TiTaNb5N7 (Cm)

The starting structure is that of NbN (Fm-3m), with 1/7 of the Nb replaced by Ta and 1/7 of the Nb replaced by Ti in one ordered arrangement.

We optimised the atoms and lattice with plane-wave PBEsol in VASP, keeping the symmetry. For comparison we relaxed it with the machine-learned potential MACE-MPA-0.

Computing times, on virtual CPUs of a shared server
Method | k-points | One run
PBEsol (VASP) | 11×11×5 | 4.2 min on 12 CPUs
SCAN (VASP) | 11×11×5 | 5.3 min on 16 CPUs
MACE-MPA-0 | n/a | under 1 s on 1 CPU
One run is the wall time to compute the 14-atom cell from scratch, at fixed geometry with those k-points, plus any analysis of its bands, orbitals and charges, which differs between methods.

A machine-learned potential finds that this structure, once disturbed, distorts and gains at least 33 meV per atom. The density of states is a broadened average over interpolated bands, and can be 20% or more from the value at the Fermi level itself.

The crystal is monoclinic (Cm). Its primitive cell in extended XYZ format, in Å:
14
Lattice="0 -3.0601 0 -6.6884 1.5301 0.0211 2.8381 0 -7.0811" pbc="T T T"
N -0.027 0 -0.098
N 1.084 -1.53 -5.096
N -0.709 0 -2.886
N -2.447 -1.53 -1.081
N -1.346 0 -5.959
N -3.199 -1.53 -4.062
N -4.911 0 -1.987
Ti -0.299 -1.53 -1.497
Nb 1.326 0 -3.536
Nb 0.711 0 -6.638
Nb -0.993 -1.53 -4.424
Nb -4.583 -1.53 -0.415
Nb -3.497 0 -5.658
Ta -2.791 0 -2.564

At 0 K, MACE-MPA-0 finds it unstable, with imaginary vibration in a supercell of 56 atoms (down to 76i cm⁻¹).

Property | PBEsol | MACE-MPA-0
Formation energy (eV/atom) | −1.315 | −1.078
Volume per atom (Å³) | 10.34 | 10.80
Bulk modulus (GPa) | n/a | 293
Density of states within 0.4 eV of E_F (states/eV per atom) | 0.41 | n/a

It has no band gap in PBEsol, and the states at the Fermi level are mainly Nb d.